Relaxed structures: NiTe2

One point defect at a time was put into NiTe2: Ni vacancy; Ni-on-Te antisite. The perfect cell has 27 atoms. Its lattice was held, and the atoms relaxed.

A neutral Ni vacancy in NiTe2 (P-3m1), 27-atom cell, relaxed in rev-vdW-DF2 (VASP):
{"group": "R-3m", "cell": {"a": 11.592, "c": 15.771}, "sites": [["Ni", "6c", 0, 0, 0.3365], ["Ni", "18f", 0, 0.3319, 0], ["Te", "18h", 0.1013, 0.5507, 0.5776], ["Te", "18h", 0.1104, 0.5552, 0.2474], ["Te", "18h", 0.1109, 0.2217, 0.2531]]}

A neutral Ni-on-Te antisite in NiTe2 (P-3m1), 27-atom cell, relaxed in rev-vdW-DF2 (VASP):
{"group": "R3m", "cell": {"a": 11.592, "c": 15.771}, "sites": [["Ni", "3a", 0, 0, 0.0133], ["Ni", "9b", 0.1075, 0.2149, 0.8975], ["Ni", "9b", 0.1098, 0.2197, 0.2154], ["Ni", "9b", 0.1109, 0.2219, 0.5569], ["Te", "3a", 0, 0, 0.2988], ["Te", "3a", 0, 0, 0.6416], ["Te", "9b", 0.1983, 0.0991, 0.119], ["Te", "9b", 0.2137, 0.1068, 0.8166], ["Te", "9b", 0.2215, 0.1108, 0.4713], ["Te", "18c", 0.005, 0.3354, 0.9693]]}
